Relaxed structures: PtSSe

A second layer was laid on a sheet of PtSSe, in different stackings. The atoms and the in-plane lattice relaxed, and the threefold axis kept the layers from sliding.

A sheet of PtSSe, two layers, parallel, Se over S, relaxed in PBE+D3(BJ) (GPAW):
6
Lattice="3.6196 0 0 -1.8098 3.1347 0 0 0 21.8456" pbc="T T F"
Se 1.81 1.045 6.597
Pt 0 2.09 7.956
S 0 0 9.174
Se 0 0 12.672
Pt 1.81 1.045 14.028
S 0 2.09 15.249
